Relaxed structures: Si2CGe

One point defect at a time was put into Si2CGe: Ge-on-Si antisite (site 1 of 2); Si vacancy (site 2 of 2). The perfect cell has 32 atoms. Its lattice was held, and the atoms relaxed.

Si2CGe (Pmc21), relaxed in PBE:
{"group": "Pmc2_1", "cell": {"a": 3.455, "b": 6.147, "c": 5.753}, "sites": [["C", "2b", 0.5, 0.1396, 0.6257], ["Ge", "2a", 0, 0.3398, 0.1263], ["Si", "2a", 0, 0.2794, 0.5355], ["Si", "2b", 0.5, 0.1333, 0.9625]]}

A neutral Ge-on-Si antisite (site 1 of 2) in Si2CGe (Pmc21), 32-atom cell, relaxed in PBE:
32
Lattice="0 6.1472 5.7529 0 -6.1472 5.7529 6.9099 0 5.7529" pbc="T T T"
Si 1.727 -0.84 3.067
C 1.727 -0.921 4.992
Ge 3.517 2.122 4.993
Si 0.006 -1.727 5.545
Si 3.449 -1.727 5.545
Ge 1.727 0.864 5.947
Si 5.178 0.813 5.975
C 1.727 -5.294 7.909
Ge 0.005 -2.082 7.9
Ge 3.45 -2.082 7.9
Ge 6.901 -2.098 7.896
C 5.174 0.855 7.907
Ge 3.464 4.05 7.896
C 1.727 0.875 7.982
Si 3.46 -4.429 8.407
Si 3.456 1.719 8.449
Si 6.905 1.719 8.407
Si 5.184 -0.822 8.845
Si 1.727 -0.822 8.864
Ge 6.848 2.122 10.746
Ge 6.903 -4.064 10.797
C 1.727 -0.864 10.797
C 5.195 -0.856 10.782
Ge 3.462 2.083 10.797
C 5.17 5.291 10.782
Si 3.466 -1.707 11.304
Si 6.899 4.441 11.304
Si 1.727 0.818 11.724
Si 5.186 0.813 11.728
C 5.191 0.855 13.66
Si 6.908 1.719 14.202
Si 5.181 -0.822 14.597

A neutral Si vacancy (site 2 of 2) in Si2CGe (Pmc21), 32-atom cell, relaxed in PBE:
31
Lattice="0 6.1472 5.7529 0 -6.1472 5.7529 6.9099 0 5.7529" pbc="T T T"
Ge 0 -2.09 2.083
Si 1.684 -0.713 3.146
Ge 0 2.191 3.961
Ge 3.207 2.088 5.042
C 1.686 -0.865 5.073
Ge 0 -4.118 5.188
Si 0 4.349 5.437
Si 0 -1.794 5.601
Si 3.465 -1.709 5.56
Si 1.301 0.78 6.046
Si 5.024 0.812 6.045
C 2.12 -5.434 7.862
Ge 3.477 -2.09 7.918
C 4.789 0.713 7.862
Ge 3.433 4.057 7.918
Ge 0 -2.149 7.986
C 1.634 0.905 7.969
Si 3.553 -4.438 8.442
Si 3.356 1.709 8.442
Si 0 1.764 8.573
Si 1.716 -0.75 8.892
Si 5.226 -0.713 8.899
C 5.224 -0.865 10.825
C 1.749 -0.815 10.807
Ge 3.703 2.088 10.795
C 5.161 5.332 10.807
Si 3.445 -1.709 11.313
Si 1.886 0.812 11.798
Si 5.609 0.78 11.799
C 5.276 0.905 13.722
Si 5.194 -0.75 14.645
